Computed properties of BaSrPt (P3m1)

The starting structure is a calculated one from the Alexandria database (agm003160079).

How was it computed?
r2SCAN: meta-GGA DFT (our DFT code), gave the structure
HSE06: hybrid DFT (our DFT code), at the r2SCAN geometry
PBEsol: plane-wave DFT (our DFT code), relaxed for itself
SevenNet-0: machine-learned potential, relaxed for itself

Computing times, on virtual CPUs of a shared AMD EPYC server
Method | k-points | One run
r2SCAN (our DFT code) | 10×10×5 | 54 s on 1 CPU
r2SCAN (VASP) | 10×10×5 | not given
PBEsol (our DFT code) | 10×10×5 | 33 s on 1 CPU
r2SCAN+D3(BJ) (our DFT code) | 10×10×5 | 33 s on 1 CPU
r2SCAN-L (VASP) | 10×10×5 | not given
HSE03 (our DFT code) | 10×10×5 | 48 s on 6 CPUs
HSE06 (our DFT code) | 10×10×5 | 73 s on 6 CPUs
SevenNet-0 | n/a | under 1 s on 1 CPU
One run is the wall time to compute the 3-atom cell from scratch, at fixed geometry with those k-points, plus any analysis of its bands, orbitals and charges, which differs between methods.

The Fermi velocity is from interpolated bands, which at times puts it 10 to 20% too low. HSE06 tends to make a metal's bands too wide and its moments too large, so a GGA is often nearer to measurement. The density of states is a broadened average over interpolated bands, and can be 20% or more from the value at the Fermi level itself.

Where are the atoms?
The crystal is trigonal (P3m1). Its primitive cell in fractional coordinates:
a, b, c = 4.481, 4.481, 7.333 Å; α, β, γ = 90°, 90°, 120°
Sr 0.6667 0.3333 0.5463
Ba 0 0 0.9951
Pt 0.3333 0.6667 0.7634

What does the calculation predict?
Formation energy (eV/atom): r2SCAN gives −0.697, PBEsol gives −0.578, SevenNet-0 gives −0.713
Volume per atom (Å³): r2SCAN gives 42.51, PBEsol gives 40.06, SevenNet-0 gives 46.90
Bulk modulus (GPa): PBEsol gives 17
Density of states at E_F (states/eV per atom): r2SCAN gives 0.41, HSE06 gives 0.35, PBEsol gives 0.42
Shear modulus (GPa): PBEsol gives 7
Debye temperature from elasticity (K): PBEsol gives 110
Highest phonon at Γ (cm⁻¹): PBEsol gives 121, SevenNet-0 gives 100
Mean Fermi velocity (10⁵ m/s): r2SCAN gives 4.1, HSE06 gives 4.5, PBEsol gives 3.7

It has no band gap in r2SCAN. It has none in HSE03 or HSE06 either. With 13×13×7 k-points in place of 10×10×5, r2SCAN gives a mean Fermi velocity of 4.5 × 10⁵ m/s.

What is known of its stability?
At 0 K, PBEsol finds no imaginary vibration at the zone centre, though SevenNet-0 finds almost no stiffness against one strain.